Computed properties of CdPb3F8 (Pm-3m)

This crystal was built from PbF2 (Fm-3m) by replacing 25% of the Pb by Cd in an ordered pattern.

PBEsol: plane-wave DFT (VASP), gave the structure
HSE06@PBE: hybrid DFT (GPAW), at the PBEsol geometry

Computing times, on virtual CPUs of a shared server
Method | k-points | One run
PBEsol (VASP) | 5×5×5 | not given
GLLB-SC (GPAW) | 5×5×5 | 1.9 min on 2 CPUs
HSE06@PBE (GPAW) | 3×3×3 | 2.4 min on 4 CPUs
One run is the wall time to compute the 12-atom cell from scratch, at fixed geometry with those k-points, plus any analysis of its bands, orbitals and charges, which differs between methods.

The HSE06@PBE k-mesh misses a band edge, which was reached by a step of 0.14 eV along the PBEsol bands. Spin-orbit coupling is left out of the properties listed below, though the crystal holds Pb. The thermal expansion is from quasi-harmonic theory to first order, for the perfect crystal. Against 85 measured crystals, PBEsol's mean coefficient was typically 8% off in insulators and 12% in metals, mostly too low, and one time in ten a quarter off or more. The phonons were computed in supercells, with k-meshes of their own. The learned potential's expansion is only a rough guide: typically 10% off PBEsol's, and at times a third or more.

The crystal is cubic (Pm-3m). Its primitive cell in POSCAR format:
CdPb3F8
1.0
-5.763 0 0
0 0 -5.763
0 -5.763 0
F Cd Pb
8 1 3
Direct
0.2393 0.2393 0.2393
0.2393 0.7607 0.7607
0.7607 0.2393 0.7607
0.7607 0.7607 0.2393
0.7607 0.7607 0.7607
0.7607 0.2393 0.2393
0.2393 0.7607 0.2393
0.2393 0.2393 0.7607
0 0 0
0 0.5 0.5
0.5 0 0.5
0.5 0.5 0

At 0 K, PBEsol finds no imaginary vibration at the zone centre, though PBE in the program Quantum ESPRESSO finds it unstable, with imaginary vibration at the zone centre (down to 60i cm⁻¹). Its PBEsol energy of mixing from PbF2 and CdF2 in the Fm-3m structure is +10 meV/atom.

Property | Method and value
Band gap (eV) | PBEsol gives 4.10, HSE06@PBE gives 5.60
Formation energy (eV/atom) | PBEsol gives −2.305
Volume per atom (Å³) | PBEsol gives 15.95
Mean linear thermal expansion coefficient at 300 K (10⁻⁶/K) | PBEsol gives 24.1

In PBEsol the gap is indirect; the valence edge is mainly F p and Pb s; the conduction edge is mainly Pb p and Cd s.